Relaxed structures: Ta2AgCu3

One point defect at a time was put into Ta2AgCu3: Ag-on-Ta antisite (next to 6 Cu and 6 Ta); Ta-on-Ag antisite; Cu-on-Ag antisite. The perfect cell has 24 atoms. Its lattice was held, and the atoms relaxed.

A neutral Ag-on-Ta antisite (next to 6 Cu and 6 Ta) in Ta2AgCu3 (P3m1), 24-atom cell, relaxed in r2SCAN (VASP):
{"group": "P3m1", "cell": {"a": 5.565, "c": 13.484}, "sites": [["Ag", "1a", 0, 0, 0.0936], ["Ag", "1c", "2/3", "1/3", 0.5994], ["Ag", "3d", 0.1673, 0.3347, 0.5998], ["Cu", "1a", 0, 0, 0.7611], ["Cu", "1c", "2/3", "1/3", 0.2394], ["Cu", "1c", "2/3", "1/3", 0.9042], ["Cu", "3d", 0.0046, 0.5023, 0.7645], ["Cu", "3d", 0.1591, 0.3181, 0.9081], ["Cu", "3d", 0.174, 0.348, 0.2439], ["Ta", "1a", 0, 0, 0.4152], ["Ta", "3d", 0.5002, 0.0003, 0.0683], ["Ta", "3d", 0.5004, 0.0008, 0.4113]]}

A neutral Ag-on-Ta antisite (next to 6 Cu and 6 Ta) in Ta2AgCu3 (P3m1), 24-atom cell, relaxed in PBEsol (VASP):
{"group": "P3m1", "cell": {"a": 5.529, "c": 13.363}, "sites": [["Ag", "1a", 0, 0, 0.5988], ["Ag", "1b", "1/3", "2/3", 0.092], ["Ag", "3d", 0.5006, 0.0012, 0.599], ["Cu", "1a", 0, 0, 0.2403], ["Cu", "1a", 0, 0, 0.9047], ["Cu", "1b", "1/3", "2/3", 0.7606], ["Cu", "3d", 0.0134, 0.5067, 0.9085], ["Cu", "3d", 0.3377, 0.1689, 0.7634], ["Cu", "3d", 0.5064, 0.0127, 0.2441], ["Ta", "1b", "1/3", "2/3", 0.4153], ["Ta", "3d", 0.3327, 0.1663, 0.4121], ["Ta", "3d", 0.3329, 0.1664, 0.0691]]}

A neutral Ta-on-Ag antisite in Ta2AgCu3 (P3m1), 24-atom cell, relaxed in r2SCAN (VASP):
{"group": "P3m1", "cell": {"a": 5.565, "c": 13.484}, "sites": [["Ag", "3d", 0.3292, 0.1646, 0.6007], ["Cu", "1b", "1/3", "2/3", 0.2429], ["Cu", "1b", "1/3", "2/3", 0.9072], ["Cu", "1c", "2/3", "1/3", 0.762], ["Cu", "3d", 0.1702, 0.3403, 0.7619], ["Cu", "3d", 0.3356, 0.1678, 0.9072], ["Cu", "3d", 0.3358, 0.1679, 0.244], ["Ta", "1b", "1/3", "2/3", 0.5924], ["Ta", "1c", "2/3", "1/3", 0.0749], ["Ta", "1c", "2/3", "1/3", 0.4217], ["Ta", "3d", 0.1669, 0.3338, 0.0732], ["Ta", "3d", 0.1672, 0.3345, 0.4126]]}

A neutral Ta-on-Ag antisite in Ta2AgCu3 (P3m1), 24-atom cell, relaxed in PBEsol (VASP):
{"group": "P3m1", "cell": {"a": 5.529, "c": 13.363}, "sites": [["Ag", "3d", 0.502, 0.0041, 0.5997], ["Cu", "1a", 0, 0, 0.2431], ["Cu", "1a", 0, 0, 0.9072], ["Cu", "1b", "1/3", "2/3", 0.7613], ["Cu", "3d", 0.0024, 0.5012, 0.2442], ["Cu", "3d", 0.003, 0.5015, 0.9075], ["Cu", "3d", 0.3283, 0.1642, 0.7616], ["Ta", "1a", 0, 0, 0.5947], ["Ta", "1b", "1/3", "2/3", 0.0752], ["Ta", "1b", "1/3", "2/3", 0.4211], ["Ta", "3d", 0.3322, 0.1661, 0.4127], ["Ta", "3d", 0.3327, 0.1663, 0.0734]]}

A neutral Cu-on-Ag antisite in Ta2AgCu3 (P3m1), 24-atom cell, relaxed in r2SCAN (VASP):
{"group": "P3m1", "cell": {"a": 5.565, "c": 13.484}, "sites": [["Ag", "3d", 0.0005, 0.5003, 0.6012], ["Cu", "1a", 0, 0, 0.2454], ["Cu", "1a", 0, 0, 0.593], ["Cu", "1a", 0, 0, 0.9076], ["Cu", "1b", "1/3", "2/3", 0.7643], ["Cu", "3d", 0.3165, 0.1583, 0.7594], ["Cu", "3d", 0.5001, 0.0001, 0.2448], ["Cu", "3d", 0.5032, 0.0064, 0.9051], ["Ta", "1b", "1/3", "2/3", 0.0722], ["Ta", "1b", "1/3", "2/3", 0.4141], ["Ta", "3d", 0.3319, 0.1659, 0.417], ["Ta", "3d", 0.3336, 0.1668, 0.0736]]}

A neutral Cu-on-Ag antisite in Ta2AgCu3 (P3m1), 24-atom cell, relaxed in PBEsol (VASP):
{"group": "P3m1", "cell": {"a": 5.529, "c": 13.363}, "sites": [["Ag", "3d", 0.0005, 0.5003, 0.6003], ["Cu", "1a", 0, 0, 0.2457], ["Cu", "1a", 0, 0, 0.5935], ["Cu", "1a", 0, 0, 0.9076], ["Cu", "1b", "1/3", "2/3", 0.7632], ["Cu", "3d", 0.3186, 0.1593, 0.7587], ["Cu", "3d", 0.5002, 0.0003, 0.2451], ["Cu", "3d", 0.5027, 0.0055, 0.9056], ["Ta", "1b", "1/3", "2/3", 0.0727], ["Ta", "1b", "1/3", "2/3", 0.4146], ["Ta", "3d", 0.3318, 0.1659, 0.4174], ["Ta", "3d", 0.3335, 0.1667, 0.0739]]}
